Relaxed structures: Li5Al4

In Li5Al4, one Al atom in 16 (next to 4 Al and 10 Li) was replaced by Fe, Zn or Pb. All runs used one cell of 36 atoms, in which the atoms and the lattice relaxed.

Li5Al4 (P-3m1), relaxed in PBEsol (VASP):
{"group": "P-3m1", "cell": {"a": 4.427, "c": 8.353}, "sites": [["Al", "2c", 0, 0, 0.1668], ["Al", "2d", "1/3", "2/3", 0.2777], ["Li", "1b", 0, 0, 0.5], ["Li", "2d", "1/3", "2/3", 0.618], ["Li", "2d", "1/3", "2/3", 0.9469]]}

Fe substituting for Al (next to 4 Al and 10 Li) in Li5Al4 (P-3m1), 1 in 16, spin-polarized, relaxed in PBEsol (VASP):
{"group": "P3m1", "cell": {"a": 8.828, "c": 8.271}, "sites": [["Al", "1a", 0, 0, 0.1375], ["Al", "1b", "1/3", "2/3", 0.7226], ["Al", "1c", "2/3", "1/3", 0.2817], ["Al", "3d", 0.0011, 0.5005, 0.1665], ["Al", "3d", 0.1654, 0.3308, 0.2742], ["Al", "3d", 0.308, 0.154, 0.7372], ["Al", "3d", 0.5008, 0.0016, 0.8282], ["Fe", "1a", 0, 0, 0.8289], ["Li", "1a", 0, 0, 0.5001], ["Li", "1b", "1/3", "2/3", 0.0505], ["Li", "1b", "1/3", "2/3", 0.3778], ["Li", "1c", "2/3", "1/3", 0.6296], ["Li", "1c", "2/3", "1/3", 0.9515], ["Li", "3d", 0.0017, 0.5009, 0.4985], ["Li", "3d", 0.1622, 0.3245, 0.9424], ["Li", "3d", 0.1666, 0.3332, 0.6166], ["Li", "3d", 0.3324, 0.1662, 0.3851], ["Li", "3d", 0.3347, 0.1673, 0.0579]]}

Zn substituting for Al (next to 4 Al and 10 Li) in Li5Al4 (P-3m1), 1 in 16, relaxed in PBEsol (VASP):
{"group": "P3m1", "cell": {"a": 8.841, "c": 8.319}, "sites": [["Al", "1a", 0, 0, 0.8379], ["Al", "1b", "1/3", "2/3", 0.2786], ["Al", "1c", "2/3", "1/3", 0.721], ["Al", "3d", 0.0004, 0.5002, 0.8328], ["Al", "3d", 0.1662, 0.3324, 0.7241], ["Al", "3d", 0.3277, 0.1639, 0.2733], ["Al", "3d", 0.5003, 0.0006, 0.1679], ["Li", "1a", 0, 0, 0.4945], ["Li", "1b", "1/3", "2/3", 0.6197], ["Li", "1b", "1/3", "2/3", 0.9499], ["Li", "1c", "2/3", "1/3", 0.0529], ["Li", "1c", "2/3", "1/3", 0.3784], ["Li", "3d", 0.1621, 0.3241, 0.0571], ["Li", "3d", 0.167, 0.3339, 0.383], ["Li", "3d", 0.3326, 0.1663, 0.6162], ["Li", "3d", 0.3349, 0.1675, 0.945], ["Li", "3d", 0.5003, 0.0006, 0.4997], ["Zn", "1a", 0, 0, 0.1704]]}

Pb substituting for Al (next to 4 Al and 10 Li) in Li5Al4 (P-3m1), 1 in 16, relaxed in PBEsol (VASP):
{"group": "P3m1", "cell": {"a": 8.924, "c": 8.414}, "sites": [["Al", "1a", 0, 0, 0.1839], ["Al", "1b", "1/3", "2/3", 0.7265], ["Al", "1c", "2/3", "1/3", 0.2717], ["Al", "3d", 0.0002, 0.5001, 0.8334], ["Al", "3d", 0.1675, 0.335, 0.2784], ["Al", "3d", 0.3482, 0.1741, 0.7162], ["Al", "3d", 0.5001, 0.0002, 0.1676], ["Li", "1a", 0, 0, 0.5014], ["Li", "1b", "1/3", "2/3", 0.0588], ["Li", "1b", "1/3", "2/3", 0.385], ["Li", "1c", "2/3", "1/3", 0.6043], ["Li", "1c", "2/3", "1/3", 0.9414], ["Li", "3d", 0.0014, 0.5007, 0.4994], ["Li", "3d", 0.1681, 0.3361, 0.6181], ["Li", "3d", 0.1719, 0.3438, 0.9509], ["Li", "3d", 0.3346, 0.1673, 0.3796], ["Li", "3d", 0.3361, 0.168, 0.053], ["Pb", "1a", 0, 0, 0.8369]]}
